Relaxed structures: W3Mo2Ge2Si8

Films of W3Mo2Ge2Si8 were cut with (001) or (110) faces. Each has the bulk's composition, and bare surfaces. Indices refer to the conventional cell of the ordered crystal (C2/m). The in-plane lattice was held at the bulk's, and all atoms relaxed.

W3Mo2Ge2Si8 (C2/m), relaxed in r2SCAN+D3(BJ)+SOC:
{"group": "C2/m", "cell": {"a": 7.848, "b": 4.548, "c": 12.02, "beta": 109.01}, "sites": [["Ge", "4i", 0.2319, 0, 0.7989], ["Mo", "4i", 0.1994, 0.5, 0.4017], ["Si", "4i", 0.0388, 0, 0.403], ["Si", "4i", 0.0632, 0.5, 0.7991], ["Si", "4i", 0.1348, 0.5, 0.5995], ["Si", "4i", 0.1649, 0, 0.0026], ["W", "2b", 0, 0.5, 0], ["W", "4i", 0.1015, 0, 0.2009]]}

The (001) surface of W3Mo2Ge2Si8 (C2/m), 11.4 Å film, relaxed in r2SCAN:
15
Lattice="4.5561 0.0091 0 -2.2697 3.9505 0 0 0 22.1727" pbc="T T F"
Si 2.221 1.357 6.467
Si 0.052 2.61 6.524
Mo -2.249 3.938 6.609
Ge 3.417 0.667 8.772
W 1.144 1.979 8.82
Si -1.149 3.303 8.773
Si 2.275 1.326 11.12
Si 0.024 2.626 11.053
W -2.263 3.947 11.086
Si 3.448 0.649 13.4
W 1.155 1.973 13.353
Ge -1.118 3.285 13.4
Mo 4.548 0.014 15.564
Si 2.247 1.342 15.649
Si 0.078 2.595 15.706

The (001) surface of W3Mo2Ge2Si8 (C2/m), 11.4 Å film, relaxed in PBEsol:
15
Lattice="4.5549 0 0 -2.2771 3.9449 0 0 0 22.1727" pbc="T T F"
Si 2.227 1.344 6.477
Si 0.043 2.605 6.532
Mo -2.255 3.932 6.628
Ge 3.413 0.659 8.779
W 1.14 1.972 8.831
Si -1.153 3.296 8.78
Si 2.275 1.316 11.118
Si 0.016 2.621 11.055
W -2.271 3.941 11.086
W 1.15 1.966 13.341
Si 3.443 0.642 13.392
Ge -1.123 3.278 13.393
Mo 4.545 0.005 15.545
Si 2.247 1.332 15.641
Si 0.064 2.593 15.696

The (001) surface of W3Mo2Ge2Si8 (C2/m), 11.4 Å film, relaxed in r2SCAN+D3(BJ)+SOC:
15
Lattice="4.5365 0.0062 0 -2.2624 3.9321 0 0 0 22.1727" pbc="T T F"
Si 2.216 1.346 6.477
Si 0.048 2.598 6.533
Mo -2.242 3.92 6.62
Ge 3.401 0.662 8.781
W 1.138 1.968 8.828
Si -1.144 3.286 8.781
Si 2.267 1.317 11.119
Si 0.02 2.614 11.053
W -2.256 3.928 11.086
W 1.149 1.963 13.344
Si 3.431 0.645 13.391
Ge -1.114 3.269 13.392
Mo 4.529 0.011 15.553
Si 2.239 1.333 15.64
Si 0.071 2.585 15.696

The (110) surface of W3Mo2Ge2Si8 (C2/m), 7.8 Å film, relaxed in r2SCAN:
30
Lattice="4.5561 -0.0018 0 -1.1501 11.5926 0 0 0 20.4726" pbc="T T F"
Si 2.641 7.037 6.485
W 3.385 9.365 6.92
Ge 2.333 2.534 7.082
Si 1.096 0.028 7.173
Mo 3.362 4.906 7.594
Si -0.02 7.252 7.879
Si 1.145 9.556 7.944
W 3.395 0.317 8.325
Si 0.002 2.686 8.336
Si 1.123 5.06 8.723
Mo 2.249 7.438 9.127
Ge 3.424 9.765 9.453
Si 1.143 0.596 9.614
W 2.264 2.896 9.784
Si 3.388 5.324 10.053
Si 0.016 7.616 10.42
W 1.141 10.044 10.689
Si 3.412 0.751 10.858
Ge -0.02 3.175 11.02
Mo 1.156 5.502 11.346
Si 2.282 7.88 11.75
W 1.16 1.03 12.148
Si 3.402 10.254 12.137
Si 2.26 3.384 12.528
Si 3.424 5.688 12.594
Mo 0.042 8.034 12.879
Si 3.459 1.319 13.3
Ge 1.072 10.406 13.391
W 0.02 3.575 13.553
Si 0.764 5.903 13.987

The (110) surface of W3Mo2Ge2Si8 (C2/m), 7.8 Å film, relaxed in PBEsol:
30
Lattice="4.5549 0.0001 0 -1.1451 11.5515 0 0 0 20.4726" pbc="T T F"
Si 2.533 7.019 6.546
W 3.362 9.339 6.942
Ge 2.302 2.535 7.079
Si 1.085 0.048 7.172
Mo 3.352 4.892 7.603
Si -0.03 7.219 7.851
Si 1.124 9.523 7.966
W 3.384 0.312 8.33
Si -0.004 2.67 8.318
Si 1.116 5.038 8.708
Mo 2.243 7.416 9.142
Ge 3.417 9.735 9.469
Si 1.137 0.596 9.614
W 2.273 2.886 9.78
Si 3.393 5.308 10.058
Si 0.016 7.588 10.414
W 1.136 10.01 10.693
Si 3.417 0.748 10.859
Ge -0.008 3.161 11.003
Mo 1.166 5.48 11.33
Si 2.293 7.858 11.764
W 1.17 1.032 12.143
Si 3.413 10.226 12.154
Si 2.285 3.373 12.507
Si 3.439 5.677 12.622
Mo 0.057 8.004 12.869
Si 3.469 1.297 13.301
Ge 1.107 10.361 13.393
W 0.047 3.557 13.531
Si 0.876 5.877 13.927

The (110) surface of W3Mo2Ge2Si8 (C2/m), 7.8 Å film, relaxed in r2SCAN+D3(BJ)+SOC:
30
Lattice="4.5365 -0.0014 0 -1.1443 11.5306 0 0 0 20.4726" pbc="T T F"
Si 2.608 7.004 6.493
W 3.365 9.327 6.922
Ge 2.311 2.518 7.076
Si 1.094 0.047 7.165
Mo 3.345 4.878 7.594
Si -0.022 7.211 7.875
Si 1.132 9.507 7.955
W 3.381 0.315 8.332
Si 0.003 2.671 8.335
Si 1.114 5.033 8.725
Mo 2.238 7.4 9.129
Ge 3.408 9.716 9.456
Si 1.136 0.591 9.612
W 2.258 2.881 9.78
Si 3.376 5.296 10.053
Si 0.015 7.575 10.42
W 1.133 9.99 10.693
Si 3.399 0.75 10.86
Ge -0.017 3.156 11.016
Mo 1.153 5.471 11.344
Si 2.277 7.838 11.747
W 1.154 1.025 12.141
Si 3.388 10.201 12.138
Si 2.259 3.364 12.518
Si 3.413 5.66 12.597
Mo 0.046 7.993 12.878
Si 3.442 1.294 13.307
Ge 1.08 10.353 13.396
W 0.026 3.544 13.551
Si 0.784 5.867 13.979
